Relaxed structures from a DFT study of Be on Si's site in Si2ON2 (Cmc21)

They can include metastable forms and reference structures, such as a clean host or a free molecule. Learned potentials proposed many of the starting structures, and made any amorphous part.

A periodic cell (BeN32O16Si31, charge +1, net moment 3 μB), relaxed in DD-RSH-CAM:
80
Lattice="8.8846 -5.5009 0 -8.8846 -5.5009 0 0 -5.5009 -9.712" pbc="T T T"
Si -2.843 -12.937 -9.701
Be -7.38 -10.183 -9.703
Si -1.579 -10.184 -9.708
Si 7.366 -10.169 -9.71
O 0.028 -15.452 -9.526
O -4.436 -12.656 -9.488
O 4.443 -12.723 -9.523
O -0.001 -9.924 -9.509
N -2.446 -14.421 -8.943
N 2.46 -14.418 -8.924
N -6.844 -11.673 -8.932
N -1.984 -11.668 -8.935
N 1.973 -11.688 -8.938
N 6.879 -11.661 -8.947
N -2.443 -8.918 -8.943
N 2.456 -8.941 -8.944
Si -1.584 -11.818 -7.274
Si 1.566 -11.814 -7.268
Si -2.847 -9.065 -7.287
Si 2.876 -9.071 -7.275
Si 6.032 -9.068 -7.288
Si -1.592 -6.312 -7.299
Si -6.009 -9.062 -7.22
Si 1.567 -6.318 -7.234
O -0.003 -12.07 -7.073
O -4.441 -9.339 -7.137
O 4.448 -9.323 -7.093
O 0.002 -6.592 -7.149
N -2.46 -13.079 -6.508
N 2.447 -13.078 -6.504
N -6.897 -10.329 -6.5
N -1.99 -10.326 -6.508
N 1.991 -10.326 -6.512
N 6.904 -10.33 -6.512
N -2.456 -7.577 -6.514
N 2.46 -7.576 -6.507
Si 1.568 -10.183 -4.855
Si -2.864 -7.433 -4.852
Si -1.588 -4.684 -4.851
Si -1.584 -10.18 -4.848
Si -6.017 -7.429 -4.846
Si 2.87 -7.423 -4.849
Si 6.019 -7.434 -4.849
Si 1.562 -4.676 -4.837
O -4.446 -7.173 -4.66
O -0.002 -9.92 -4.646
O 4.439 -7.175 -4.636
O -0.008 -4.42 -4.648
N -1.988 -11.673 -4.086
N 1.974 -11.681 -4.091
N -6.432 -8.921 -4.082
N -2.464 -8.921 -4.082
N 2.451 -8.918 -4.087
N 6.413 -8.928 -4.082
N -1.99 -6.173 -4.084
N 1.977 -6.17 -4.087
Si 2.895 -9.029 -2.451
Si -2.861 -9.066 -2.417
Si -7.334 -6.364 -2.45
Si -1.587 -6.318 -2.425
Si 1.557 -6.313 -2.433
Si 7.286 -6.302 -2.424
Si -2.858 -3.571 -2.421
Si 2.874 -3.583 -2.432
O -0.009 -12.05 -2.222
O 4.437 -9.353 -2.193
O -4.445 -9.317 -2.212
O -0.008 -6.577 -2.223
N -1.991 -10.323 -1.657
N 2.017 -10.345 -1.655
N -6.429 -7.578 -1.654
N -2.465 -7.571 -1.654
N 2.452 -7.574 -1.667
N 6.425 -7.578 -1.663
N -1.985 -4.828 -1.654
N 1.984 -4.831 -1.658
Si 2.878 -7.387 -0.022
Si 1.561 -4.692 -0.003
Si 2.911 -1.992 -0.012
Si -2.846 -1.928 0

A periodic cell (BeN32O16Si31, net moment 2 μB), relaxed in DD-RSH-CAM:
80
Lattice="8.8846 -5.5009 0 -8.8846 -5.5009 0 0 -5.5009 -9.712" pbc="T T T"
Si 2.857 -12.98 -9.683
Si -2.844 -12.938 -9.701
Si -1.585 -10.175 -9.701
Si 1.568 -10.201 -9.707
Be -7.354 -10.103 -9.659
Si -2.882 -7.421 -9.709
O 0.013 -15.481 -9.553
O -4.437 -12.659 -9.499
O 4.434 -12.643 -9.547
O -0.005 -9.917 -9.51
N -2.454 -14.425 -8.945
N 2.495 -14.438 -8.934
N -6.847 -11.659 -8.934
N -1.984 -11.668 -8.935
N 1.973 -11.682 -8.945
N 6.873 -11.668 -8.944
N -2.472 -8.919 -8.938
N 2.456 -8.93 -8.942
Si -1.577 -11.818 -7.275
Si 1.575 -11.832 -7.286
Si -6.015 -9.058 -7.314
Si -2.87 -9.064 -7.273
Si 2.866 -9.073 -7.274
Si 6.028 -9.071 -7.29
Si -1.583 -6.314 -7.302
O 0.009 -6.587 -7.15
Si 1.577 -6.302 -7.238
O -0.002 -12.072 -7.069
O 4.444 -9.32 -7.089
O -4.437 -9.315 -7.029
N -2.459 -13.081 -6.512
N 2.453 -13.079 -6.505
N -6.879 -10.329 -6.502
N -1.981 -10.326 -6.512
N 1.986 -10.332 -6.514
N 6.902 -10.332 -6.513
N -2.439 -7.575 -6.508
N 2.453 -7.578 -6.508
Si -1.581 -10.184 -4.851
Si 1.575 -10.189 -4.858
Si -6.012 -7.439 -4.861
Si -2.86 -7.433 -4.853
Si 2.863 -7.429 -4.851
Si 6.018 -7.439 -4.854
Si -1.576 -4.686 -4.854
Si 1.582 -4.679 -4.852
O 0.003 -4.428 -4.659
O 0.001 -9.932 -4.641
O -4.439 -7.171 -4.649
O 4.439 -7.19 -4.643
N -1.996 -11.676 -4.09
N 1.98 -11.684 -4.092
N -6.434 -8.921 -4.079
N -2.457 -8.923 -4.081
N 2.448 -8.92 -4.085
N 6.426 -8.93 -4.083
N -1.984 -6.173 -4.081
N 1.989 -6.17 -4.081
Si -2.864 -9.067 -2.419
Si 2.886 -9.026 -2.438
Si -7.333 -6.353 -2.446
Si -1.578 -6.316 -2.421
Si 1.575 -6.317 -2.421
Si 7.279 -6.309 -2.426
Si -2.862 -3.573 -2.421
Si 2.864 -3.575 -2.43
O -0.015 -12.052 -2.242
O 4.437 -9.36 -2.219
O -4.449 -9.301 -2.217
O -0.001 -6.569 -2.224
N -2.011 -10.334 -1.659
N 2.003 -10.339 -1.655
N -6.433 -7.571 -1.651
N -2.456 -7.575 -1.654
N 2.45 -7.578 -1.658
N 6.423 -7.584 -1.661
N -1.988 -4.829 -1.651
N 1.981 -4.823 -1.657
Si 7.36 -4.68 -0.001
Si 2.901 -1.976 -0.008

A periodic cell (BeN32O16Si31, charge -2), relaxed in DD-RSH-CAM:
80
Lattice="8.8846 -5.5009 0 -8.8846 -5.5009 0 0 -5.5009 -9.712" pbc="T T T"
Si 2.855 -12.988 -9.691
Si -2.873 -12.944 -9.708
Be -7.333 -10.18 -9.703
Si -1.585 -10.177 -9.707
Si 1.59 -10.192 -9.703
Si 7.39 -10.168 -9.698
Si -2.873 -7.409 -9.708
Si 2.833 -7.394 -9.69
O 0.014 -15.413 -9.474
O -4.441 -12.697 -9.528
O 4.444 -12.628 -9.536
O -0.003 -9.934 -9.518
N -2.47 -14.429 -8.942
N 2.498 -14.432 -8.944
N -6.9 -11.691 -8.936
N -1.992 -11.672 -8.942
N 1.982 -11.679 -8.939
N 6.903 -11.672 -8.934
N -2.469 -8.917 -8.94
N 2.468 -8.939 -8.944
Si -1.576 -11.817 -7.285
Si 1.589 -11.83 -7.283
Si -6.031 -9.077 -7.332
Si -2.876 -9.062 -7.276
Si 2.852 -9.059 -7.282
Si 6.016 -9.07 -7.29
Si -1.561 -6.312 -7.285
Si 1.585 -6.297 -7.333
O -0.002 -12.059 -7.081
O 4.438 -9.307 -7.068
O -4.438 -9.309 -7.032
O 0.001 -6.557 -7.035
N -2.45 -13.079 -6.515
N 2.447 -13.088 -6.505
N -6.88 -10.333 -6.505
N -1.986 -10.327 -6.515
N 1.994 -10.337 -6.512
N 6.885 -10.328 -6.507
N -2.448 -7.576 -6.508
N 2.435 -7.584 -6.505
Si -1.573 -10.185 -4.854
Si -6.035 -7.444 -4.852
Si -2.867 -7.434 -4.852
Si 2.852 -7.445 -4.855
Si 6.017 -7.432 -4.856
Si -1.577 -4.681 -4.854
Si 1.591 -4.694 -4.864
Si 1.594 -10.196 -4.843
O 0.004 -9.936 -4.674
O -4.445 -7.192 -4.657
O 4.441 -7.18 -4.673
O 0.002 -4.44 -4.659
N -1.997 -11.669 -4.087
N 1.98 -11.689 -4.088
N -6.431 -8.933 -4.078
N -2.444 -8.921 -4.083
N 2.459 -8.927 -4.087
N 6.434 -8.919 -4.083
N -1.996 -6.168 -4.08
N 1.991 -6.176 -4.077
Si -2.852 -9.079 -2.417
Si 2.817 -9.104 -2.39
Si -7.299 -6.275 -2.388
Si -1.577 -6.315 -2.421
Si 1.597 -6.323 -2.415
Si 7.321 -6.32 -2.421
Si -2.883 -3.561 -2.421
Si 2.861 -3.553 -2.414
O -0.002 -12.127 -2.273
O -4.436 -9.322 -2.243
O 4.434 -9.308 -2.244
O 0.002 -6.548 -2.239
N -1.975 -10.334 -1.658
N 1.955 -10.324 -1.675
N -6.427 -7.58 -1.653
N -2.445 -7.582 -1.657
N 2.464 -7.571 -1.659
N 6.43 -7.579 -1.656
N -1.996 -4.826 -1.655
N 1.991 -4.825 -1.654

A periodic cell (BeN32O16Si31, charge -1, net moment 1 μB), relaxed in DD-RSH-CAM:
80
Lattice="8.8846 -5.5009 0 -8.8846 -5.5009 0 0 -5.5009 -9.712" pbc="T T T"
Si -2.868 -12.948 -9.709
Si 1.586 -10.177 -9.706
Si 7.385 -10.163 -9.698
Si -2.838 -7.423 -9.711
Si 2.849 -7.396 -9.692
O 0.016 -15.398 -9.458
O -4.435 -12.693 -9.523
O 4.454 -12.72 -9.513
O 0.004 -9.941 -9.517
N -2.466 -14.43 -8.943
N 2.447 -14.409 -8.931
N -6.875 -11.679 -8.931
N -1.988 -11.675 -8.943
N 1.986 -11.686 -8.936
N 6.894 -11.665 -8.937
N -2.431 -8.919 -8.945
N 2.474 -8.939 -8.943
Si -1.581 -11.819 -7.284
Si 1.583 -11.811 -7.269
Si -2.856 -9.063 -7.293
Si 2.862 -9.054 -7.28
Si 6.018 -9.067 -7.29
Si -1.565 -6.31 -7.287
Si 1.583 -6.308 -7.332
Si -6.027 -9.082 -7.234
O 0.001 -12.057 -7.086
O -4.445 -9.328 -7.145
O 4.441 -9.314 -7.069
O 0.001 -6.569 -7.054
N -2.45 -13.079 -6.512
N 2.44 -13.087 -6.501
N -6.899 -10.331 -6.492
N -2 -10.329 -6.514
N 1.999 -10.331 -6.508
N 6.887 -10.328 -6.51
N -2.458 -7.578 -6.516
N 2.44 -7.578 -6.505
Si -1.575 -10.186 -4.854
Si -2.868 -7.437 -4.855
Si 2.856 -7.44 -4.855
Si 6.015 -7.429 -4.853
Si -1.587 -4.682 -4.854
Si 1.587 -10.187 -4.84
Si -6.038 -7.435 -4.834
Si 1.571 -4.692 -4.842
O 0.001 -9.924 -4.679
O -4.449 -7.194 -4.668
O 4.439 -7.164 -4.666
O -0.009 -4.431 -4.643
N -1.989 -11.671 -4.085
N 1.975 -11.683 -4.088
N -6.431 -8.933 -4.077
N -2.451 -8.924 -4.087
N 2.464 -8.923 -4.085
N 6.422 -8.921 -4.086
N -1.999 -6.171 -4.084
N 1.984 -6.176 -4.079
Si -2.852 -9.079 -2.418
Si 2.828 -9.107 -2.4
Si -7.297 -6.281 -2.391
Si -1.583 -6.317 -2.425
Si 1.581 -6.317 -2.423
Si 7.326 -6.313 -2.422
Si -2.879 -3.558 -2.424
Si 2.868 -3.556 -2.412
O 0.004 -12.118 -2.254
O -4.434 -9.335 -2.237
O 4.436 -9.297 -2.222
O -0.003 -6.557 -2.234
N -1.97 -10.33 -1.655
N 1.972 -10.327 -1.675
N -6.425 -7.582 -1.652
N -2.451 -7.581 -1.659
N 2.467 -7.563 -1.666
N 6.435 -7.575 -1.658
N -1.993 -4.824 -1.66
N 1.996 -4.831 -1.65
Si 2.88 -7.397 -0.028
Be -7.389 -4.76 -0.037
Si -1.575 -4.689 -0.003

A periodic cell (BeN32O16Si31, charge +1, net moment 1 μB), relaxed in DD-RSH-CAM:
80
Lattice="8.8846 -5.5009 0 -8.8846 -5.5009 0 0 -5.5009 -9.712" pbc="T T T"
Si -2.841 -12.937 -9.701
Be -7.376 -10.18 -9.708
Si -1.58 -10.185 -9.708
O 0.028 -15.452 -9.536
O -4.435 -12.662 -9.49
O 4.445 -12.724 -9.525
O -0.002 -9.926 -9.509
N -2.445 -14.42 -8.942
N 2.461 -14.42 -8.923
N -6.843 -11.678 -8.93
N -1.986 -11.667 -8.934
N 1.973 -11.691 -8.938
N 6.88 -11.661 -8.947
N -2.44 -8.917 -8.943
N 2.455 -8.941 -8.941
Si -1.583 -11.818 -7.274
Si 1.568 -11.814 -7.269
Si -2.848 -9.065 -7.288
Si 2.874 -9.072 -7.272
Si 6.031 -9.068 -7.289
Si -1.59 -6.312 -7.299
Si -6.01 -9.064 -7.216
O 0.003 -6.593 -7.151
Si 1.567 -6.318 -7.229
O -0.001 -12.067 -7.073
O -4.443 -9.338 -7.141
O 4.446 -9.324 -7.095
N -2.459 -13.079 -6.509
N 2.444 -13.081 -6.502
N -6.897 -10.329 -6.496
N -1.991 -10.326 -6.509
N 1.99 -10.328 -6.509
N 6.903 -10.33 -6.514
N -2.456 -7.577 -6.516
N 2.462 -7.575 -6.506
Si 1.57 -10.182 -4.853
Si -2.864 -7.433 -4.854
Si 6.021 -7.433 -4.851
Si -1.591 -4.685 -4.853
Si -1.583 -10.18 -4.85
Si -6.018 -7.427 -4.845
Si 2.872 -7.424 -4.849
Si 1.561 -4.677 -4.832
O -4.446 -7.173 -4.662
O 0 -9.921 -4.649
O 4.442 -7.177 -4.636
O -0.011 -4.423 -4.648
N -1.988 -11.672 -4.087
N 1.973 -11.68 -4.087
N -6.434 -8.918 -4.082
N -2.465 -8.923 -4.084
N 2.45 -8.916 -4.084
N 6.415 -8.928 -4.083
N -1.991 -6.173 -4.084
N 1.981 -6.171 -4.087
Si -2.862 -9.065 -2.419
Si 2.897 -9.024 -2.45
Si -7.334 -6.365 -2.447
Si -1.59 -6.318 -2.424
Si 1.555 -6.312 -2.434
Si 7.286 -6.301 -2.425
Si -2.856 -3.569 -2.421
Si 2.872 -3.585 -2.432
O -0.01 -12.04 -2.219
O -4.445 -9.316 -2.214
O 4.439 -9.345 -2.194
O -0.011 -6.573 -2.226
N -1.998 -10.324 -1.657
N 2.019 -10.344 -1.651
N -6.431 -7.579 -1.654
N -2.467 -7.571 -1.654
N 2.448 -7.572 -1.666
N 6.428 -7.577 -1.663
N -1.986 -4.827 -1.655
N 1.986 -4.833 -1.655
Si 2.879 -7.387 -0.023
Si 1.56 -4.693 0
Si 7.364 -4.668 0
Si 2.913 -1.998 -0.014
Si -2.844 -1.929 -0.001
